SmCr4Fe2Ga6 (Immm)

The starting structure is that of YFe6Ga6 (Immm), with Y replaced by Sm, and the Fe on one of its sites replaced by Cr.

Method
VASP relaxed the atoms and the lattice in PBE, with PBE PAW potentials (Cr_pv, Fe_pv, Ga_d, Sm_3), a 520 eV cutoff, Gaussian smearing of 0.1 eV and 6×6×6 k-points along the computed cell's own vectors. The spins are collinear and spin–orbit coupling is left out, so no moment has an orbital part. An atom's moment is the part within a sphere round it, so the atoms' moments needn't add up to the cell's. In a test, such moments on V to Ni lay typically 0.2 to 0.4 μB from measured ordered moments. In a test, a search of spin orders like the one below ended with antiparallel spins for three in four known antiferromagnets, and with parallel ones for seven in eight ferromagnets.

Computing times, on virtual CPUs of a shared server
Method | k-points | Work | Runs | Total CPU time
PBE (VASP) | 6×6×6 | 1 cell of 13 atoms, relaxed | 7 | 8.6 h
A total includes any relaxation, mostly from another method's geometry, and further runs for band edges, spin states, other properties or references, whose cells and meshes can differ.

The 4f electrons of Sm are frozen in the core, as in Sm³⁺, so no computed moment includes theirs. By Hund's rules the free ion has 0.71 μB, from spin and orbit together, and a crystal's field can lower that. The PBE formation energy is against the pure elements, each relaxed by the same method, and has no fitted corrections. In a test on known compounds, such values lay typically 0.05 eV per atom from measured enthalpies, and over 0.18 in one case of ten. It doesn't show whether the crystal is stable against other compounds.

Structure
The crystal is orthorhombic, Immm (No. 71), with a = 5.015 Å, b = 8.716 Å, c = 8.828 Å. These and the sites are of the conventional cell, and the computed one has 13 atoms.

Element | Site | Position | Spin moment in PBE, without the 4f electrons of Sm (μB)
Cr | 8k | 1/4, 1/4, 1/4 | 0.38
Fe | 4h | 1/2, 0.2468, 0 | 1.85
Ga | 4g | 0, 0.3265, 0 | −0.03
Ga | 4i | 0, 0, 0.3430 | −0.04
Ga | 4j | 1/2, 0, 0.1904 | −0.03
Sm | 2a | 0, 0, 0 | −0.09

Results
Net spin moment of the 13-atom cell, without the 4f electrons of Sm: PBE gives 4.82 μB
Formation energy: PBE gives −0.112 eV/atom
Volume: PBE gives 14.84 Å³ per atom

In PBE the state given has parallel spins, and no gap or one of under 0.1 eV. Its spins started with sizes of 3 μB on Cr and 3 μB on Fe. The crystal was first relaxed from a start with parallel spins, and two other patterns of signs were then tried at that geometry. The first state is the one given. The nearest other had antiparallel spins that cancel, and lay 4 meV per atom of Cr or Fe above it. So small a difference leaves the true order open. The relaxation kept the symmetry of the atoms and their starting spins. Any distortions of under 0.02 Å were then averaged out.